Relaxed structures: Ti2CN

One point defect at a time was put into Ti2CN: C vacancy; Ti vacancy (next to 4 C and 2 N). The perfect cell has 32 atoms. Its lattice was held, and the atoms relaxed.

A neutral C vacancy in Ti2CN (P4/mmm), 32-atom cell, relaxed in PBEsol (VASP):
{"group": "I4/mmm", "cell": {"a": 8.494, "c": 8.498}, "sites": [["C", "2a", 0, 0, 0], ["C", "4c", 0, 0.5, 0], ["C", "8h", 0.2479, 0.2479, 0.5], ["N", "16n", 0, 0.2479, 0.2518], ["Ti", "4d", 0, 0.5, 0.25], ["Ti", "4e", 0, 0, 0.2391], ["Ti", "8f", 0.25, 0.25, 0.25], ["Ti", "8i", 0, 0.2496, 0], ["Ti", "8j", 0, 0.2597, 0.5]]}
